Computed properties of CaCuSn (P-62m)

The starting structure is a calculated one from the Alexandria database (agm002260866).

Method
r2SCAN: meta-GGA DFT (our DFT code), gave the structure
PBEsol: plane-wave DFT (our DFT code), relaxed for itself
PET-OMAD-S: machine-learned potential, relaxed for itself
r2SCAN+D3(BJ): meta-GGA DFT (our DFT code), relaxed for itself

Computing times, on virtual CPUs of a shared AMD EPYC server
Method | k-points | One run
r2SCAN (our DFT code) | 5×5×9 | 62 s on 1 CPU
r2SCAN (VASP) | 5×5×9 | not given
PBEsol (our DFT code) | 5×5×9 | 43 s on 1 CPU
r2SCAN+D3(BJ) (our DFT code) | 5×5×9 | 45 s on 1 CPU
HSE06 (our DFT code) | 5×5×9 | 37 s on 8 CPUs
PET-OMAD-S | n/a | under 1 s on 1 CPU
One run is the wall time to compute the 9-atom cell from scratch, at fixed geometry with those k-points, plus any analysis of its bands, orbitals and charges, which differs between methods.

The density of states is a broadened average over interpolated bands, and can be 20% or more from the value at the Fermi level itself.

Structure
data_CaCuSn
_symmetry_space_group_name_H-M 'P-62m'
_symmetry_Int_Tables_number 189
_cell_length_a 7.413
_cell_length_b 7.413
_cell_length_c 4.099
_cell_angle_alpha 90
_cell_angle_beta 90
_cell_angle_gamma 120
loop_
_atom_site_label
_atom_site_fract_x
_atom_site_fract_y
_atom_site_fract_z
Ca1 0 0.5949 0
Cu1 0 0 0
Cu2 0.3333 0.6667 0.5
Sn1 0 0.2562 0.5

Stability
At 0 K, PBEsol finds no imaginary vibration at the zone centre.

Properties
Property | Method and value
Formation energy (eV/atom) | r2SCAN gives −0.399, PBEsol gives −0.419, PET-OMAD-S gives −0.415, r2SCAN+D3(BJ) gives −0.418
Volume per atom (Å³) | r2SCAN gives 21.68, PBEsol gives 21.06, PET-OMAD-S gives 21.00, r2SCAN+D3(BJ) gives 21.16
Bulk modulus (GPa) | PBEsol gives 62, PET-OMAD-S gives 59
Density of states at E_F (states/eV per atom) | r2SCAN gives 0.40, PBEsol gives 0.43, r2SCAN+D3(BJ) gives 0.39
Shear modulus (GPa) | PBEsol gives 36, PET-OMAD-S gives 31
Debye temperature from elasticity (K) | PBEsol gives 298, PET-OMAD-S gives 278
Highest phonon at Γ (cm⁻¹) | PBEsol gives 203, PET-OMAD-S gives 199

It has no band gap in r2SCAN. It has none in HSE06 either.